Relaxed structures: TaNb3C4

One point defect at a time was put into TaNb3C4: Nb-on-Ta antisite; Nb vacancy. The perfect cell has 32 atoms. Its lattice was held, and the atoms relaxed.

A neutral Nb-on-Ta antisite in TaNb3C4 (Pm-3m), 32-atom cell, relaxed in PBEsol (Quantum ESPRESSO):
{"group": "Im-3m", "cell": {"a": 8.89}, "sites": [["C", "8c", 0.25, 0.25, 0.25], ["C", "12d", 0, 0.25, 0.5], ["C", "12e", 0, 0, 0.2512], ["Nb", "2a", 0, 0, 0], ["Nb", "24h", 0, 0.2496, 0.2496], ["Ta", "6b", 0, 0, 0.5]]}

A neutral Nb vacancy in TaNb3C4 (Pm-3m), 32-atom cell, relaxed in PBEsol (Quantum ESPRESSO):
{"group": "I4/mmm", "cell": {"a": 8.89, "c": 8.89}, "sites": [["C", "4d", 0, 0.5, 0.25], ["C", "4e", 0, 0, 0.2492], ["C", "8f", 0.25, 0.25, 0.25], ["C", "8i", 0, 0.2503, 0], ["C", "8j", 0, 0.251, 0.5], ["Nb", "2a", 0, 0, 0], ["Nb", "4c", 0, 0.5, 0], ["Nb", "16n", 0, 0.245, 0.2546], ["Ta", "8h", 0.2463, 0.2463, 0.5]]}
